Relaxed structures: VNi2Si3

In VNi2Si3, one Si atom in 12 (site 2 of 3) was replaced by Ge or As. All runs used one cell of 24 atoms, in which the atoms and the lattice relaxed.

VNi2Si3 (R3m), relaxed in r2SCAN+SOC:
{"group": "R3m", "cell": {"a": 3.767, "c": 19.311}, "sites": [["Ni", "3a", 0, 0, 0.5032], ["Ni", "3a", 0, 0, 0.9972], ["Si", "3a", 0, 0, 0.1218], ["Si", "3a", 0, 0, 0.625], ["Si", "3a", 0, 0, 0.8769], ["V", "3a", 0, 0, 0.3758]]}

VNi2Si3 (R3m), relaxed in HSE06:
{"group": "R3m", "cell": {"a": 3.743, "c": 19.383}, "sites": [["Ni", "3a", 0, 0, 0.5038], ["Ni", "3a", 0, 0, 0.9966], ["Si", "3a", 0, 0, 0.1209], ["Si", "3a", 0, 0, 0.6251], ["Si", "3a", 0, 0, 0.8772], ["V", "3a", 0, 0, 0.3764]]}

Ge substituting for Si (site 2 of 3) in VNi2Si3 (R3m), 1 in 12, relaxed in r2SCAN:
{"group": "R3m", "cell": {"a": 7.562, "c": 19.37}, "sites": [["Ge", "3a", 0, 0, 0.8763], ["Ni", "3a", 0, 0, 0.0006], ["Ni", "3a", 0, 0, 0.5039], ["Ni", "9b", 0.1671, 0.3341, 0.3304], ["Ni", "9b", 0.1699, 0.3399, 0.8355], ["Si", "3a", 0, 0, 0.1219], ["Si", "3a", 0, 0, 0.6252], ["Si", "9b", 0.0006, 0.5003, 0.877], ["Si", "9b", 0.0034, 0.5017, 0.1208], ["Si", "9b", 0.1678, 0.3357, 0.9593], ["V", "3a", 0, 0, 0.3757], ["V", "9b", 0.0015, 0.5008, 0.3759]]}

Ge substituting for Si (site 2 of 3) in VNi2Si3 (R3m), 1 in 12, relaxed in PBEsol:
{"group": "R3m", "cell": {"a": 7.55, "c": 19.312}, "sites": [["Ge", "3a", 0, 0, 0.876], ["Ni", "3a", 0, 0, 0.0006], ["Ni", "3a", 0, 0, 0.5036], ["Ni", "9b", 0.167, 0.334, 0.3306], ["Ni", "9b", 0.1699, 0.3399, 0.8354], ["Si", "3a", 0, 0, 0.1214], ["Si", "3a", 0, 0, 0.6258], ["Si", "9b", 0.0005, 0.5002, 0.8768], ["Si", "9b", 0.003, 0.5015, 0.1204], ["Si", "9b", 0.1677, 0.3355, 0.9599], ["V", "3a", 0, 0, 0.3757], ["V", "9b", 0.0014, 0.5007, 0.3759]]}

Ge substituting for Si (site 2 of 3) in VNi2Si3 (R3m), 1 in 12, relaxed in r2SCAN+SOC:
{"group": "R3m", "cell": {"a": 7.562, "c": 19.367}, "sites": [["Ge", "3a", 0, 0, 0.8763], ["Ni", "3a", 0, 0, 0.0007], ["Ni", "3a", 0, 0, 0.5038], ["Ni", "9b", 0.167, 0.3339, 0.3304], ["Ni", "9b", 0.17, 0.3399, 0.8355], ["Si", "3a", 0, 0, 0.1219], ["Si", "3a", 0, 0, 0.6252], ["Si", "9b", 0.0006, 0.5003, 0.877], ["Si", "9b", 0.0032, 0.5016, 0.1208], ["Si", "9b", 0.1678, 0.3356, 0.9592], ["V", "3a", 0, 0, 0.3757], ["V", "9b", 0.0017, 0.5008, 0.3759]]}

Ge substituting for Si (site 2 of 3) in VNi2Si3 (R3m), 1 in 12, relaxed in HSE06:
{"group": "R3m", "cell": {"a": 7.515, "c": 19.439}, "sites": [["Ge", "3a", 0, 0, 0.8761], ["Ni", "3a", 0, 0, 0], ["Ni", "3a", 0, 0, 0.5052], ["Ni", "9b", 0.1668, 0.3336, 0.3298], ["Ni", "9b", 0.1701, 0.3402, 0.8359], ["Si", "3a", 0, 0, 0.1207], ["Si", "3a", 0, 0, 0.6258], ["Si", "9b", 0.001, 0.5005, 0.8774], ["Si", "9b", 0.0043, 0.5022, 0.1199], ["Si", "9b", 0.1676, 0.3353, 0.9593], ["V", "3a", 0, 0, 0.376], ["V", "9b", 0.0023, 0.5012, 0.3766]]}

As substituting for Si (site 2 of 3) in VNi2Si3 (R3m), 1 in 12, relaxed in r2SCAN:
{"group": "R3m", "cell": {"a": 7.563, "c": 19.453}, "sites": [["As", "3a", 0, 0, 0.8766], ["Ni", "3a", 0, 0, 0.5046], ["Ni", "3a", 0, 0, 0.9994], ["Ni", "9b", 0.1677, 0.3355, 0.3302], ["Ni", "9b", 0.1701, 0.3401, 0.8355], ["Si", "3a", 0, 0, 0.1213], ["Si", "3a", 0, 0, 0.625], ["Si", "9b", 0.0003, 0.5001, 0.8775], ["Si", "9b", 0.0084, 0.5042, 0.1196], ["Si", "9b", 0.1692, 0.3385, 0.9602], ["V", "3a", 0, 0, 0.376], ["V", "9b", 0.0016, 0.5008, 0.3761]]}

As substituting for Si (site 2 of 3) in VNi2Si3 (R3m), 1 in 12, relaxed in PBEsol:
{"group": "R3m", "cell": {"a": 7.552, "c": 19.383}, "sites": [["As", "3a", 0, 0, 0.1239], ["Ni", "3a", 0, 0, 0.0008], ["Ni", "3a", 0, 0, 0.4958], ["Ni", "9b", 0.0019, 0.5009, 0.0028], ["Ni", "9b", 0.0066, 0.5033, 0.498], ["Si", "3a", 0, 0, 0.3743], ["Si", "3a", 0, 0, 0.8793], ["Si", "9b", 0.0047, 0.5024, 0.3726], ["Si", "9b", 0.1668, 0.3337, 0.4561], ["Si", "9b", 0.1705, 0.341, 0.2139], ["V", "3a", 0, 0, 0.624], ["V", "9b", 0.1673, 0.3345, 0.9573]]}

As substituting for Si (site 2 of 3) in VNi2Si3 (R3m), 1 in 12, relaxed in r2SCAN+SOC:
{"group": "R3m", "cell": {"a": 7.566, "c": 19.442}, "sites": [["As", "3a", 0, 0, 0.1235], ["Ni", "3a", 0, 0, 0.0006], ["Ni", "3a", 0, 0, 0.4954], ["Ni", "9b", 0.0019, 0.5009, 0.0031], ["Ni", "9b", 0.0071, 0.5035, 0.4979], ["Si", "3a", 0, 0, 0.3749], ["Si", "3a", 0, 0, 0.8788], ["Si", "9b", 0.0053, 0.5027, 0.3732], ["Si", "9b", 0.1668, 0.3337, 0.4559], ["Si", "9b", 0.1707, 0.3414, 0.2136], ["V", "3a", 0, 0, 0.624], ["V", "9b", 0.1675, 0.335, 0.9572]]}

As substituting for Si (site 2 of 3) in VNi2Si3 (R3m), 1 in 12, relaxed in HSE06:
{"group": "R3m", "cell": {"a": 7.511, "c": 19.538}, "sites": [["As", "3a", 0, 0, 0.1233], ["Ni", "3a", 0, 0, 0.0016], ["Ni", "3a", 0, 0, 0.4943], ["Ni", "9b", 0.0025, 0.5013, 0.004], ["Ni", "9b", 0.0066, 0.5033, 0.4972], ["Si", "3a", 0, 0, 0.3749], ["Si", "3a", 0, 0, 0.8796], ["Si", "9b", 0.0046, 0.5023, 0.3729], ["Si", "9b", 0.167, 0.3339, 0.4554], ["Si", "9b", 0.1712, 0.3423, 0.2148], ["V", "3a", 0, 0, 0.6235], ["V", "9b", 0.1678, 0.3356, 0.9567]]}
